CsScSSe (R3m)

This crystal was built from KLaSSe (R3m) by replacing La by Sc, then replacing K by Cs.

We optimised the atoms and lattice with plane-wave HSE06 in VASP, keeping the symmetry. For comparison we relaxed it with r2SCAN (VASP), the machine-learned potential SevenNet-l3i5 and SCAN+rVV10 (VASP).

Computing times, on virtual CPUs of a shared Intel Xeon server
Method | k-points | One run
HSE06 (VASP) | 3×3×3 | not given
r2SCAN (VASP) | 8×8×8 | not given
SCAN+rVV10 (VASP) | 8×8×8 | not given
MS2 (GPAW) | 8×8×8 | 3.7 min on 8 CPUs
DD-PBE0 (VASP) | 5×5×5 | not given
SevenNet-l3i5 | n/a | under 1 s on 1 CPU
One run is the wall time to compute the 4-atom cell from scratch, at fixed geometry with those k-points, plus any analysis of its bands, orbitals and charges, which differs between methods. One run of DD-PBE0 (VASP) leaves out the run for its permittivity. Semilocal runs correct the energies, forces and stresses of HSE06 (VASP) for a coarse k-mesh, and a single run's time leaves them out.

The formation energy's elemental references include the S8 molecule. SCAN+rVV10 is the meta-GGA SCAN with nonlocal correlation for dispersion forces. SCAN+rVV10 typically makes a semiconductor's gap 0.8 eV too narrow. The HSE06 k-mesh is coarse, which can put its gap about 0.1 eV off.

The crystal is trigonal (R3m). Its primitive cell in extended XYZ format, in Å:
4
Lattice="-3.9614 0 0 1.9807 -3.4307 0 1.9807 1.1436 8.093" pbc="T T T"
S 0 0 5.494
Cs 0 -2.287 8.078
Se 0 -2.287 2.66
Sc 1.981 -1.144 4.159

Sc has 3 S at 2.65 and 3 Se at 2.73 Å.

Property | HSE06 | r2SCAN | SevenNet-l3i5 | SCAN+rVV10
Band gap (eV) | 2.34 | 1.75 | n/a | 1.69
Formation energy (eV/atom) | −1.819 | −1.902 | −1.630 | −1.931
Volume per atom (Å³) | 27.50 | 27.66 | 27.85 | 27.21
Bulk modulus (GPa) | 45 | 46 | 40 | n/a
Harmonic-mean electron mass (m_e) | n/a | 0.551 | n/a | 0.527
Harmonic-mean hole mass (m_e) | n/a | 0.49 | n/a | 0.48
Shear modulus (GPa) | 28 | 28 | 22 | n/a
Debye temperature from elasticity (K) | 277 | 280 | 248 | n/a
Highest TO phonon at Γ (cm⁻¹) | n/a | n/a | 275 | n/a

In HSE06 the gap is indirect; the valence edge is mainly Se p and S p. Local-orbital LDA in the program SIESTA disagrees on the band gap, giving 1.09 eV.

At 0 K, PBEsol in the program VASP finds no imaginary vibration at the zone centre.